Relaxed structures: NiCu2Sn2

Shear strain was applied to NiCu2Sn2 between [1-100] and [0001]. The strain is the decrease of the right angle between them, in hundredths of a radian. Indices refer to the conventional cell of the ordered crystal (P-6m2). Only the atoms relaxed in the strained cells.

NiCu2Sn2 (P-6m2), relaxed in LDA (SIESTA):
{"group": "P-6m2", "cell": {"a": 4.253, "c": 5.027}, "sites": [["Cu", "2i", "2/3", "1/3", 0.2486], ["Ni", "1b", 0, 0, 0.5], ["Sn", "1a", 0, 0, 0], ["Sn", "1d", "1/3", "2/3", 0.5]]}

NiCu2Sn2 (P-6m2), +1.2% shear strain between [1-100] and [0001], relaxed in r2SCAN (our DFT code):
{"group": "Cm", "cell": {"a": 7.428, "b": 4.289, "c": 5.091, "beta": 90.69}, "sites": [["Cu", "2a", 0.3332, 0, 0.4973], ["Cu", "2a", 0.3335, 0, 0.0027], ["Ni", "2a", 0, 0, 0.75], ["Sn", "2a", 0.1667, 0.5, 0.75], ["Sn", "2a", 0.5, 0.5, 0.25]]}

NiCu2Sn2 (P-6m2), +1.2% shear strain between [1-100] and [0001], relaxed in PBEsol (our DFT code):
{"group": "Cm", "cell": {"a": 7.397, "b": 4.271, "c": 5.064, "beta": 90.69}, "sites": [["Cu", "2a", 0.3332, 0, 0.4979], ["Cu", "2a", 0.3335, 0, 0.0021], ["Ni", "2a", 0, 0, 0.75], ["Sn", "2a", 0.1667, 0.5, 0.75], ["Sn", "2a", 0.5, 0.5, 0.25]]}

NiCu2Sn2 (P-6m2), +1.2% shear strain between [1-100] and [0001], relaxed in LDA (SIESTA):
{"group": "Cm", "cell": {"a": 7.366, "b": 4.253, "c": 5.027, "beta": 90.69}, "sites": [["Cu", "2a", 0.333, 0, 0.4986], ["Cu", "2a", 0.3337, 0, 0.0014], ["Ni", "2a", 0.5, 0.5, 0.75], ["Sn", "2a", "1/6", 0.5, 0.75], ["Sn", "2a", 0.5, 0.5, 0.25]]}

NiCu2Sn2 (P-6m2), +2.4% shear strain between [1-100] and [0001], relaxed in r2SCAN (our DFT code):
{"group": "Cm", "cell": {"a": 7.429, "b": 4.289, "c": 5.091, "beta": 91.38}, "sites": [["Cu", "2a", 0.3331, 0, 0.4973], ["Cu", "2a", 0.3336, 0, 0.0027], ["Ni", "2a", 0, 0, 0.75], ["Sn", "2a", 0.1667, 0.5, 0.75], ["Sn", "2a", 0.4999, 0.5, 0.25]]}

NiCu2Sn2 (P-6m2), +2.4% shear strain between [1-100] and [0001], relaxed in PBEsol (our DFT code):
{"group": "Cm", "cell": {"a": 7.397, "b": 4.271, "c": 5.065, "beta": 91.38}, "sites": [["Cu", "2a", 0.333, 0, 0.4979], ["Cu", "2a", 0.3337, 0, 0.0021], ["Ni", "2a", 0.5, 0.5, 0.75], ["Sn", "2a", 0.1667, 0.5, 0.75], ["Sn", "2a", 0.4999, 0.5, 0.25]]}

NiCu2Sn2 (P-6m2), +2.4% shear strain between [1-100] and [0001], relaxed in LDA (SIESTA):
{"group": "Cm", "cell": {"a": 7.366, "b": 4.253, "c": 5.027, "beta": 91.38}, "sites": [["Cu", "2a", 0.3327, 0, 0.4986], ["Cu", "2a", 0.334, 0, 0.0014], ["Ni", "2a", 0, 0, 0.75], ["Sn", "2a", 0.1667, 0.5, 0.75], ["Sn", "2a", 0.4999, 0.5, 0.25]]}

NiCu2Sn2 (P-6m2), +3.6% shear strain between [1-100] and [0001], relaxed in r2SCAN (our DFT code):
{"group": "Cm", "cell": {"a": 7.429, "b": 4.289, "c": 5.092, "beta": 92.06}, "sites": [["Cu", "2a", 0.3329, 0, 0.4973], ["Cu", "2a", 0.3338, 0, 0.0027], ["Ni", "2a", 0.5, 0.5, 0.75], ["Sn", "2a", 0.1668, 0.5, 0.75], ["Sn", "2a", 0.4998, 0.5, 0.25]]}

NiCu2Sn2 (P-6m2), +3.6% shear strain between [1-100] and [0001], relaxed in PBEsol (our DFT code):
{"group": "Cm", "cell": {"a": 7.398, "b": 4.271, "c": 5.065, "beta": 92.06}, "sites": [["Cu", "2a", 0.3328, 0, 0.4979], ["Cu", "2a", 0.334, 0, 0.0021], ["Ni", "2a", 0.5, 0.5, 0.75], ["Sn", "2a", 0.1668, 0.5, 0.75], ["Sn", "2a", 0.4998, 0.5, 0.25]]}

NiCu2Sn2 (P-6m2), +3.6% shear strain between [1-100] and [0001], relaxed in HSE06 (our DFT code):
{"group": "Cm", "cell": {"a": 7.461, "b": 4.307, "c": 5.092, "beta": 92.06}, "sites": [["Cu", "2a", 0.333, 0, 0.4979], ["Cu", "2a", 0.3339, 0, 0.002], ["Ni", "2a", 0.5, 0.5, 0.7501], ["Sn", "2a", 0.1667, 0.5, 0.75], ["Sn", "2a", 0.4998, 0.5, 0.25]]}

NiCu2Sn2 (P-6m2), +3.6% shear strain between [1-100] and [0001], relaxed in LDA (SIESTA):
{"group": "Cm", "cell": {"a": 7.367, "b": 4.253, "c": 5.028, "beta": 92.06}, "sites": [["Cu", "2a", 0.3325, 0, 0.4986], ["Cu", "2a", 0.3343, 0, 0.0014], ["Ni", "2a", 0.5, 0.5, 0.75], ["Sn", "2a", 0.1667, 0.5, 0.75], ["Sn", "2a", 0.4998, 0.5, 0.25]]}
